Crystal record: VMo2Mn6Si3 (C2/m)

This crystal was built from WMn2Si (P4/mmm) by replacing 66.7% of the W by Mo in an ordered pattern, then replacing W by V.

How was it computed?
r2SCAN: meta-GGA DFT (our DFT code), gave the structure
HSE06: hybrid DFT (our DFT code), relaxed for itself
PBEsol: plane-wave DFT (our DFT code), relaxed for itself

Computing times, on virtual CPUs of a shared AMD EPYC server
Method | k-points | One run
r2SCAN (our DFT code) | 7×7×6 | 2.3 min on 1 CPU
r2SCAN (VASP) | 7×7×6 | not given
PBEsol (our DFT code) | 7×7×6 | 85 s on 1 CPU
r2SCAN (our DFT code, second run) | 7×7×6 | 92 s on 1 CPU
rMS-RPBEl (VASP) | 7×7×6 | not given
HSE06 (our DFT code) | 7×7×6 | 1.9 min on 8 CPUs
HISS (our DFT code) | 7×7×6 | 2 min on 8 CPUs
One run is the wall time to compute the 12-atom cell from scratch, at fixed geometry with those k-points, plus any analysis of its bands, orbitals and charges, which differs between methods.

The properties listed below are for a state with no moment on Mn. The formation energy's elemental references include antiferromagnetic fcc Mn. HSE06 tends to make a metal's bands too wide and its moments too large, so a GGA is often nearer to measurement. The density of states is a broadened average over interpolated bands, and can be 20% or more from the value at the Fermi level itself.

Where are the atoms?
The crystal is monoclinic (C2/m). Its primitive cell in POSCAR format:
VMo2Mn6Si3
1.0
3.9867 0.0003 2.9231
0.0003 3.9867 2.9231
-3.9846 -3.9846 2.9198
Si Mn Mo V
3 6 2 1
Direct
0.1669 0.1669 0.6638
0.4998 0.4998 0.0029
0.8333 0.8333 0.3333
0.0031 0.5002 0.003
0.3333 0.8333 0.3333
0.6635 0.1664 0.6637
0.5002 0.0031 0.003
0.8333 0.3333 0.3333
0.1664 0.6635 0.6637
0.0025 0.0025 0.0009
0.6642 0.6642 0.6658
0.3333 0.3333 0.3333

What does the calculation predict?
Method | Formation energy (eV/atom) | Volume per atom (Å³) | Density of states within 0.4 eV of E_F (states/eV per atom) | Highest phonon at Γ (cm⁻¹)
r2SCAN | −0.147 | 11.61 | 0.69 | n/a
HSE06 | 0.478 | 11.43 | 0.53 | n/a
PBEsol | −0.385 | 11.49 | 0.74 | 377

It has no band gap in r2SCAN, and the states at the Fermi level are mainly Mn d. It has none in HSE06 or HISS either.

What is known of its stability?
At 0 K, PBEsol finds no imaginary vibration at the zone centre.